Relaxed structures: SrCa3Mg

In SrCa3Mg, one Mg atom in 6 was replaced by Li, Zn or In. All runs used one cell of 30 atoms, in which the atoms and the lattice relaxed.

SrCa3Mg (Pm-3m), relaxed in r2SCAN:
{"group": "Pm-3m", "cell": {"a": 8.516}, "sites": [["Ca", "1b", 0.5, 0.5, 0.5], ["Ca", "8g", 0.2217, 0.2217, 0.2217], ["Mg", "3d", 0, 0, 0.5], ["Sr", "3c", 0, 0.5, 0.5]]}

SrCa3Mg (Pm-3m), relaxed in r2SCAN+rVV10:
{"group": "Pm-3m", "cell": {"a": 8.481}, "sites": [["Ca", "1b", 0.5, 0.5, 0.5], ["Ca", "8g", 0.2219, 0.2219, 0.2219], ["Mg", "3d", 0, 0, 0.5], ["Sr", "3c", 0, 0.5, 0.5]]}

SrCa3Mg (Pm-3m), relaxed in HSE06:
{"group": "Pm-3m", "cell": {"a": 8.571}, "sites": [["Ca", "1b", 0.5, 0.5, 0.5], ["Ca", "8g", 0.2216, 0.2216, 0.2216], ["Mg", "3d", 0, 0, 0.5], ["Sr", "3c", 0, 0.5, 0.5]]}

Li substituting for Mg in SrCa3Mg (Pm-3m), 1 in 6, relaxed in r2SCAN:
{"group": "I4/mmm", "cell": {"a": 12.154, "c": 16.74}, "sites": [["Ca", "4c", 0, 0.5, 0], ["Ca", "16n", 0, 0.2201, 0.1414], ["Ca", "16n", 0, 0.2243, 0.3649], ["Li", "2b", 0, 0, 0.5], ["Mg", "2a", 0, 0, 0], ["Mg", "8f", 0.25, 0.25, 0.25], ["Sr", "4d", 0, 0.5, 0.25], ["Sr", "8h", 0.2439, 0.2439, 0]]}

Li substituting for Mg in SrCa3Mg (Pm-3m), 1 in 6, relaxed in PBEsol:
{"group": "I4/mmm", "cell": {"a": 11.98, "c": 16.357}, "sites": [["Ca", "4c", 0, 0.5, 0], ["Ca", "16n", 0, 0.2212, 0.14], ["Ca", "16n", 0, 0.2244, 0.3651], ["Li", "2b", 0, 0, 0.5], ["Mg", "2a", 0, 0, 0], ["Mg", "8f", 0.25, 0.25, 0.25], ["Sr", "4d", 0, 0.5, 0.25], ["Sr", "8h", 0.2453, 0.2453, 0]]}

Li substituting for Mg in SrCa3Mg (Pm-3m), 1 in 6, relaxed in r2SCAN+rVV10:
{"group": "I4/mmm", "cell": {"a": 12.107, "c": 16.67}, "sites": [["Ca", "4c", 0, 0.5, 0], ["Ca", "16n", 0, 0.2202, 0.1414], ["Ca", "16n", 0, 0.2243, 0.3652], ["Li", "2b", 0, 0, 0.5], ["Mg", "2a", 0, 0, 0], ["Mg", "8f", 0.25, 0.25, 0.25], ["Sr", "4d", 0, 0.5, 0.25], ["Sr", "8h", 0.2437, 0.2437, 0]]}

Li substituting for Mg in SrCa3Mg (Pm-3m), 1 in 6, relaxed in HSE06:
{"group": "I4/mmm", "cell": {"a": 12.22, "c": 16.9}, "sites": [["Ca", "4c", 0, 0.5, 0], ["Ca", "16n", 0, 0.2198, 0.1415], ["Ca", "16n", 0, 0.2245, 0.3649], ["Li", "2b", 0, 0, 0.5], ["Mg", "2a", 0, 0, 0], ["Mg", "8f", 0.25, 0.25, 0.25], ["Sr", "4d", 0, 0.5, 0.25], ["Sr", "8h", 0.244, 0.244, 0]]}

Zn substituting for Mg in SrCa3Mg (Pm-3m), 1 in 6, relaxed in r2SCAN:
{"group": "I4/mmm", "cell": {"a": 12.164, "c": 16.382}, "sites": [["Ca", "4c", 0, 0.5, 0], ["Ca", "16n", 0, 0.2142, 0.3732], ["Ca", "16n", 0, 0.2184, 0.1456], ["Mg", "2a", 0, 0, 0], ["Mg", "8f", 0.25, 0.25, 0.25], ["Sr", "4d", 0, 0.5, 0.25], ["Sr", "8h", 0.2384, 0.2384, 0], ["Zn", "2b", 0, 0, 0.5]]}

Zn substituting for Mg in SrCa3Mg (Pm-3m), 1 in 6, relaxed in PBEsol:
{"group": "I4/mmm", "cell": {"a": 11.978, "c": 16.067}, "sites": [["Ca", "4c", 0, 0.5, 0], ["Ca", "16n", 0, 0.2147, 0.3731], ["Ca", "16n", 0, 0.2195, 0.1442], ["Mg", "2a", 0, 0, 0], ["Mg", "8f", 0.25, 0.25, 0.25], ["Sr", "4d", 0, 0.5, 0.25], ["Sr", "8h", 0.2402, 0.2402, 0], ["Zn", "2b", 0, 0, 0.5]]}

Zn substituting for Mg in SrCa3Mg (Pm-3m), 1 in 6, relaxed in r2SCAN+rVV10:
{"group": "I4/mmm", "cell": {"a": 12.119, "c": 16.297}, "sites": [["Ca", "4c", 0, 0.5, 0], ["Ca", "16n", 0, 0.2141, 0.373], ["Ca", "16n", 0, 0.2188, 0.145], ["Mg", "2a", 0, 0, 0], ["Mg", "8f", 0.25, 0.25, 0.25], ["Sr", "4d", 0, 0.5, 0.25], ["Sr", "8h", 0.239, 0.239, 0], ["Zn", "2b", 0, 0, 0.5]]}

Zn substituting for Mg in SrCa3Mg (Pm-3m), 1 in 6, relaxed in HSE06:
{"group": "I4/mmm", "cell": {"a": 12.21, "c": 16.645}, "sites": [["Ca", "4c", 0, 0.5, 0], ["Ca", "16n", 0, 0.216, 0.3714], ["Ca", "16n", 0, 0.2187, 0.145], ["Mg", "2a", 0, 0, 0], ["Mg", "8f", 0.25, 0.25, 0.25], ["Sr", "4d", 0, 0.5, 0.25], ["Sr", "8h", 0.2397, 0.2397, 0], ["Zn", "2b", 0, 0, 0.5]]}

In substituting for Mg in SrCa3Mg (Pm-3m), 1 in 6, relaxed in r2SCAN:
{"group": "I4/mmm", "cell": {"a": 12.116, "c": 16.565}, "sites": [["Ca", "4c", 0, 0.5, 0], ["Ca", "16n", 0, 0.2167, 0.3661], ["Ca", "16n", 0, 0.2205, 0.1401], ["In", "2b", 0, 0, 0.5], ["Mg", "2a", 0, 0, 0], ["Mg", "8f", 0.25, 0.25, 0.25], ["Sr", "4d", 0, 0.5, 0.25], ["Sr", "8h", 0.2467, 0.2467, 0]]}

In substituting for Mg in SrCa3Mg (Pm-3m), 1 in 6, relaxed in PBEsol:
{"group": "I4/mmm", "cell": {"a": 11.918, "c": 16.31}, "sites": [["Ca", "4c", 0, 0.5, 0], ["Ca", "16n", 0, 0.2169, 0.3662], ["Ca", "16n", 0, 0.2215, 0.1396], ["In", "2b", 0, 0, 0.5], ["Mg", "2a", 0, 0, 0], ["Mg", "8f", 0.25, 0.25, 0.25], ["Sr", "4d", 0, 0.5, 0.25], ["Sr", "8h", 0.2474, 0.2474, 0]]}

In substituting for Mg in SrCa3Mg (Pm-3m), 1 in 6, relaxed in r2SCAN+rVV10:
{"group": "I4/mmm", "cell": {"a": 12.062, "c": 16.508}, "sites": [["Ca", "4c", 0, 0.5, 0], ["Ca", "16n", 0, 0.2167, 0.3659], ["Ca", "16n", 0, 0.2208, 0.1399], ["In", "2b", 0, 0, 0.5], ["Mg", "2a", 0, 0, 0], ["Mg", "8f", 0.25, 0.25, 0.25], ["Sr", "4d", 0, 0.5, 0.25], ["Sr", "8h", 0.2471, 0.2471, 0]]}

In substituting for Mg in SrCa3Mg (Pm-3m), 1 in 6, relaxed in HSE06:
{"group": "I4/mmm", "cell": {"a": 12.18, "c": 16.725}, "sites": [["Ca", "4c", 0, 0.5, 0], ["Ca", "16n", 0, 0.2174, 0.3655], ["Ca", "16n", 0, 0.2203, 0.1402], ["In", "2b", 0, 0, 0.5], ["Mg", "2a", 0, 0, 0], ["Mg", "8f", 0.25, 0.25, 0.25], ["Sr", "4d", 0, 0.5, 0.25], ["Sr", "8h", 0.247, 0.247, 0]]}
